Relaxed structures: CV2

A uniaxial stress strained CV2 along [0001]. Positive strain is tensile. The atoms and the rest of the lattice relaxed, so that the only stress is the imposed one.

CV2 (P-3m1), relaxed in HISS:
{"group": "P-3m1", "cell": {"a": 2.841, "c": 4.421}, "sites": [["C", "1a", 0, 0, 0], ["V", "2d", "1/3", "2/3", 0.2584]]}

CV2 (P-3m1), -2.4% uniaxial strain along [0001], relaxed in r2SCAN:
{"group": "P-3m1", "cell": {"a": 2.89, "c": 4.394}, "sites": [["C", "1a", 0, 0, 0], ["V", "2d", "1/3", "2/3", 0.256]]}

CV2 (P-3m1), -2.4% uniaxial strain along [0001], relaxed in PBEsol:
{"group": "P-3m1", "cell": {"a": 2.873, "c": 4.371}, "sites": [["C", "1a", 0, 0, 0], ["V", "2d", "1/3", "2/3", 0.2554]]}

CV2 (P-3m1), -2.4% uniaxial strain along [0001], relaxed in HSE06:
{"group": "P-3m1", "cell": {"a": 2.866, "c": 4.354}, "sites": [["C", "1a", 0, 0, 0], ["V", "2d", "1/3", "2/3", 0.2573]]}

CV2 (P-3m1), -2.4% uniaxial strain along [0001], relaxed in HISS:
{"group": "P-3m1", "cell": {"a": 2.855, "c": 4.316}, "sites": [["C", "1a", 0, 0, 0], ["V", "2d", "1/3", "2/3", 0.2605]]}

CV2 (P-3m1), -1.2% uniaxial strain along [0001], relaxed in r2SCAN:
{"group": "P-3m1", "cell": {"a": 2.883, "c": 4.448}, "sites": [["C", "1a", 0, 0, 0], ["V", "2d", "1/3", "2/3", 0.2552]]}

CV2 (P-3m1), -1.2% uniaxial strain along [0001], relaxed in PBEsol:
{"group": "P-3m1", "cell": {"a": 2.866, "c": 4.425}, "sites": [["C", "1a", 0, 0, 0], ["V", "2d", "1/3", "2/3", 0.2546]]}

CV2 (P-3m1), -1.2% uniaxial strain along [0001], relaxed in HSE06:
{"group": "P-3m1", "cell": {"a": 2.859, "c": 4.408}, "sites": [["C", "1a", 0, 0, 0], ["V", "2d", "1/3", "2/3", 0.2564]]}

CV2 (P-3m1), -1.2% uniaxial strain along [0001], relaxed in HISS:
{"group": "P-3m1", "cell": {"a": 2.847, "c": 4.369}, "sites": [["C", "1a", 0, 0, 0], ["V", "2d", "1/3", "2/3", 0.2594]]}

CV2 (P-3m1), +1.2% uniaxial strain along [0001], relaxed in r2SCAN:
{"group": "P-3m1", "cell": {"a": 2.871, "c": 4.556}, "sites": [["C", "1a", 0, 0, 0], ["V", "2d", "1/3", "2/3", 0.2533]]}

CV2 (P-3m1), +1.2% uniaxial strain along [0001], relaxed in PBEsol:
{"group": "P-3m1", "cell": {"a": 2.854, "c": 4.532}, "sites": [["C", "1a", 0, 0, 0], ["V", "2d", "1/3", "2/3", 0.2529]]}

CV2 (P-3m1), +1.2% uniaxial strain along [0001], relaxed in HSE06:
{"group": "P-3m1", "cell": {"a": 2.847, "c": 4.515}, "sites": [["C", "1a", 0, 0, 0], ["V", "2d", "1/3", "2/3", 0.2541]]}

CV2 (P-3m1), +1.2% uniaxial strain along [0001], relaxed in HISS:
{"group": "P-3m1", "cell": {"a": 2.834, "c": 4.475}, "sites": [["C", "1a", 0, 0, 0], ["V", "2d", "1/3", "2/3", 0.2571]]}

CV2 (P-3m1), +2.4% uniaxial strain along [0001], relaxed in r2SCAN:
{"group": "P-3m1", "cell": {"a": 2.866, "c": 4.61}, "sites": [["C", "1a", 0, 0, 0], ["V", "2d", "1/3", "2/3", 0.2523]]}

CV2 (P-3m1), +2.4% uniaxial strain along [0001], relaxed in PBEsol:
{"group": "P-3m1", "cell": {"a": 2.848, "c": 4.586}, "sites": [["C", "1a", 0, 0, 0], ["V", "2d", "1/3", "2/3", 0.2518]]}

CV2 (P-3m1), +2.4% uniaxial strain along [0001], relaxed in HSE06:
{"group": "P-3m1", "cell": {"a": 2.841, "c": 4.568}, "sites": [["C", "1a", 0, 0, 0], ["V", "2d", "1/3", "2/3", 0.2527]]}

CV2 (P-3m1), +2.4% uniaxial strain along [0001], relaxed in HISS:
{"group": "P-3m1", "cell": {"a": 2.829, "c": 4.528}, "sites": [["C", "1a", 0, 0, 0], ["V", "2d", "1/3", "2/3", 0.2555]]}

CV2 (P-3m1), +2.4% uniaxial strain along [0001], other dimensions held, relaxed in r2SCAN:
{"group": "P-3m1", "cell": {"a": 2.877, "c": 4.61}, "sites": [["C", "1a", 0, 0, 0], ["V", "2d", "1/3", "2/3", 0.2518]]}

CV2 (P-3m1), +2.4% uniaxial strain along [0001], other dimensions held, relaxed in PBEsol:
{"group": "P-3m1", "cell": {"a": 2.86, "c": 4.586}, "sites": [["C", "1a", 0, 0, 0], ["V", "2d", "1/3", "2/3", 0.2512]]}

CV2 (P-3m1), +2.4% uniaxial strain along [0001], other dimensions held, relaxed in HSE06:
{"group": "P-3m1", "cell": {"a": 2.853, "c": 4.568}, "sites": [["C", "1a", 0, 0, 0], ["V", "2d", "1/3", "2/3", 0.2523]]}

CV2 (P-3m1), +2.4% uniaxial strain along [0001], other dimensions held, relaxed in HISS:
{"group": "P-3m1", "cell": {"a": 2.841, "c": 4.528}, "sites": [["C", "1a", 0, 0, 0], ["V", "2d", "1/3", "2/3", 0.2552]]}
